ScMnIr4 (F-43m)

This crystal was modelled from ScMnNi4 (F-43m) by replacing Ni by Ir.

We optimised the atoms and lattice with plane-wave r2SCAN in VASP, keeping the symmetry. For comparison we relaxed it with PBEsol (VASP) and the machine-learned potential SevenNet-0.

Computing times, on virtual CPUs of a shared Intel Xeon server
Method | k-points | One run
r2SCAN (VASP) | 9×9×9 | not given
PBEsol (VASP) | 9×9×9 | not given
r2SCAN+rVV10 (VASP) | 9×9×9 | not given
rMS-RPBEl (VASP) | 9×9×9 | not given
SevenNet-0 | n/a | under 1 s on 1 CPU
PBEsol+DMFT (w2dynamics) | 14×14×14 | 6.9 min on 8 CPUs
One run is the wall time to compute the 6-atom cell from scratch, at fixed geometry with those k-points, plus any analysis of its bands, orbitals and charges, which differs between methods. DMFT's k-points and times are for primitive cells, which can have fewer atoms, and one run covers its bands and all the iterations of its loop.

A machine-learned potential finds that this structure, once disturbed, distorts and gains at least 17 meV per atom. The formation energy's elemental references include antiferromagnetic fcc Mn. The density of states is a broadened average over interpolated bands, and can be 20% or more from the value at the Fermi level itself. Bulk ScMnIr4 was computed with parallel spins. At its relaxed geometry under PBEsol, the lower of two antiparallel starts ends about 25 meV per magnetic atom lower, so the moment, gap and stability given are not the ground state's.

data_ScMnIr4
_symmetry_space_group_name_H-M 'F-43m'
_symmetry_Int_Tables_number 216
_cell_length_a 7.326
_cell_length_b 7.326
_cell_length_c 7.326
_cell_angle_alpha 90
_cell_angle_beta 90
_cell_angle_gamma 90
loop_
_atom_site_label
_atom_site_fract_x
_atom_site_fract_y
_atom_site_fract_z
Sc1 0 0 0
Mn1 0.25 0.25 0.25
Ir1 0.1248 0.1248 0.6248

Property | Method and value
Formation energy (eV/atom) | r2SCAN gives −0.449, PBEsol gives −0.219, SevenNet-0 gives −0.284
Spin moment per atom (μB) | r2SCAN gives 0.87, PBEsol gives 0.79
Volume per atom (Å³) | r2SCAN gives 16.39, PBEsol gives 16.03, SevenNet-0 gives 16.71
Bulk modulus (GPa) | SevenNet-0 gives 226
Density of states at E_F (states/eV per atom) | r2SCAN gives 0.84, PBEsol gives 0.95

It has no band gap in r2SCAN, and the states at the Fermi level are mainly Ir d. Dynamical mean-field theory (PBEsol+DMFT in w2dynamics; U = 6 eV and J = 0.76 eV on Mn d) describes the paramagnet at 600 K. Such results depend on U and J. The paramagnet is a metal whose carriers scatter off the localised d electrons of Mn, so no mass enhancement is given. It has unscreened d moments of up to 4.1 μB.

At 0 K, SevenNet-0 finds a vibration that is very soft or unstable.